Computed properties of Nb3WMo2 (Cmmm)

The starting structure is that of Mo (Im-3m), with 1/2 of the Mo replaced by Nb and 1/6 of the Mo replaced by W in one ordered arrangement.

Structure relaxed by r2SCAN in our DFT code. Relaxed separately: PBEsol (our DFT code) and the machine-learned potential MACE-MPA-0.

Computing times, on virtual CPUs of a shared Intel Xeon server
Method | k-points | One run
r2SCAN (our DFT code) | 8×8×11 | 1.7 min on 2 CPUs
r2SCAN (VASP) | 8×8×11 | not given
PBEsol (our DFT code) | 8×8×11 | 44 s on 1 CPU
r2SCAN+SOC (our DFT code) | 8×8×11 | 4.8 min on 2 CPUs
HSE06 (our DFT code) | 8×8×10 | 3.8 min on 8 CPUs
HSEsol (our DFT code) | 8×8×10 | 3.1 min on 8 CPUs
MACE-MPA-0 | n/a | under 1 s on 1 CPU
One run is the wall time to compute the 6-atom cell from scratch, at fixed geometry with those k-points, plus any analysis of its bands, orbitals and charges, which differs between methods.

The density of states is a broadened average over interpolated bands, and can be 20% or more from the value at the Fermi level itself.

The crystal is orthorhombic (Cmmm). Its primitive cell in JSON:
{"lattice_angstrom": [[2.2713, -6.8669, 0.0], [2.2713, 6.8669, 0.0], [0.0, 0.0, 3.2151]], "species": ["Nb", "Nb", "Nb", "Mo", "Mo", "W"], "fractional": [[0.5, 0.5, 0.5], [0.3311, 0.6689, 0.0], [0.6689, 0.3311, 0.0], [0.1643, 0.8357, 0.5], [0.8357, 0.1643, 0.5], [0.0, 0.0, 0.0]]}

Property | r2SCAN | PBEsol | MACE-MPA-0
Formation energy (eV/atom) | −0.091 | −0.094 | −0.086
Volume per atom (Å³) | 16.72 | 16.35 | 16.88
Bulk modulus (GPa) | n/a | 237 | 256
Density of states at E_F (states/eV per atom) | 0.61 | 0.60 | n/a
Shear modulus (GPa) | n/a | 86 | 80
Debye temperature from elasticity (K) | n/a | 368 | 356
Highest phonon at Γ (cm⁻¹) | n/a | 263 | 245

It has no band gap in r2SCAN, and the states at the Fermi level are mainly Nb d and Mo d. It has none in HSE06 or HSEsol either.

At 0 K, PBEsol finds no imaginary vibration at the zone centre.